Computed properties of PbCdSn2Te4 (C2/m)

The starting structure is that of PbSnTe2 (R-3m), with half of the Pb replaced by Cd in one ordered arrangement.

How was it computed?
r2SCAN: meta-GGA DFT (our DFT code), gave the structure
HSE06: hybrid DFT (VASP), at the r2SCAN geometry
PBEsol: plane-wave DFT (our DFT code), relaxed for itself
r2SCAN+SOC: meta-GGA DFT (our DFT code), at the r2SCAN geometry

Computing times, on virtual CPUs of a shared Intel Xeon server
Method | k-points | One run
r2SCAN (our DFT code) | 6×6×3 | 2 min on 2 CPUs
PBEsol (our DFT code) | 6×6×3 | 3 min on 1 CPU
r2SCAN+SOC (our DFT code) | 6×6×3 | 3.1 min on 4 CPUs
mTASK (VASP) | 6×6×3 | not given
HSE06 (VASP) | 3×3×2 | not given
One run is the wall time to compute the 8-atom cell from scratch, at fixed geometry with those k-points, plus any analysis of its bands, orbitals and charges, which differs between methods.

What does the calculation predict?
Property | Method and value
Band gap (eV) | r2SCAN gives 0.09, HSE06 gives 0.29, PBEsol gives 0.00, r2SCAN+SOC gives 0.00
Formation energy (eV/atom) | r2SCAN gives −0.349, PBEsol gives −0.294
Volume per atom (Å³) | r2SCAN gives 31.96, PBEsol gives 30.60
Bulk modulus (GPa) | PBEsol gives 48
Shear modulus (GPa) | PBEsol gives 20
Debye temperature from elasticity (K) | PBEsol gives 178
Highest TO phonon at Γ (cm⁻¹) | r2SCAN gives 115, PBEsol gives 116

What is known of its stability?
At 0 K, r2SCAN finds a vibration that is very soft or unstable, though PBEsol finds no imaginary vibration at the zone centre.

Where are the atoms?
The crystal is monoclinic, C2/m (No. 12), with a = 14.773 Å, b = 4.501 Å, c = 7.801 Å, β = 99.7°. Its sites are Cd 2c (0, 0, 1/2); Sn 4i (0.2473, 0, 0.251); Te 4i (0.3813, 0, 0.613), 4i (0.1282, 0, 0.864); Pb 2b (0, 1/2, 0). Cd has 6 Te at 3.07 to 3.14 Å; Sn has 6 Te at 3.13 to 3.24 Å.